Orthorhombic Ba2SrCaS4 from first principles

This crystal was derived from Ba2SrCaS4 (P2/m) by rearranging the Sr and Ba atoms into a pattern of space group Imma.

Method
We optimised the atoms and lattice with plane-wave HSE06 in VASP, keeping the symmetry. For comparison we relaxed it with r2SCAN (VASP), the machine-learned potential PET-OMat-S+D3(BJ) and PBEsol (VASP).

Computing times, on virtual CPUs of a shared Intel Xeon server
Method | k-points | One run
HSE06 (VASP) | 2×2×2 | 12 min on 16 CPUs
PBEsol (VASP) | 4×4×4 | 3.4 min on 8 CPUs
r2SCAN (VASP) | 4×4×4 | 4.8 min on 16 CPUs
mBEEF (VASP) | 4×4×4 | 8.3 min on 8 CPUs
B1WC (VASP) | 2×2×2 | 6.4 min on 16 CPUs
PET-OMat-S+D3(BJ) | n/a | under 1 s on 1 CPU
One run is the wall time to compute the 16-atom cell from scratch, at fixed geometry with those k-points, plus any analysis of its bands, orbitals and charges, which differs between methods. Semilocal runs correct the energies, forces and stresses of HSE06 (VASP) for a coarse k-mesh, and a single run's time leaves them out.

The formation energy's elemental references include the S8 molecule. The HSE06 k-mesh is coarse, which can put its gap about 0.05 eV off.

Structure
data_Ba2SrCaS4
_symmetry_space_group_name_H-M 'Imma'
_symmetry_Int_Tables_number 74
_cell_length_a 8.685
_cell_length_b 8.691
_cell_length_c 12.284
_cell_angle_alpha 90
_cell_angle_beta 90
_cell_angle_gamma 90
loop_
_atom_site_label
_atom_site_fract_x
_atom_site_fract_y
_atom_site_fract_z
S1 0.241 0.25 0.5087
S2 0 0.0166 0.7457
Ca1 0.25 0.25 0.75
Sr1 0 0 0.5
Ba1 0 0 0
Ba2 0.25 0.25 0.25

Ba has 6 S at 3.13 to 3.18 Å; Sr has 6 S at 3.02 Å; Ca has 6 S at 2.97 Å.

Stability
At 0 K, PET-OMat-S+D3(BJ) finds no imaginary vibration at the zone centre.

Properties
Band gap (eV): HSE06 gives 3.10, r2SCAN gives 2.51, PBEsol gives 1.95
Formation energy (eV/atom): HSE06 gives −2.265, r2SCAN gives −2.410, PET-OMat-S+D3(BJ) gives −2.235, PBEsol gives −2.140
Volume per atom (Å³): HSE06 gives 28.98, r2SCAN gives 29.13, PET-OMat-S+D3(BJ) gives 28.46, PBEsol gives 28.02
Bulk modulus (GPa): PET-OMat-S+D3(BJ) gives 49
Harmonic-mean electron mass (m_e): r2SCAN gives 0.446
Harmonic-mean hole mass (m_e): r2SCAN gives 0.59

In HSE06 the gap is direct in this ordered cell; the valence edge is mainly S p.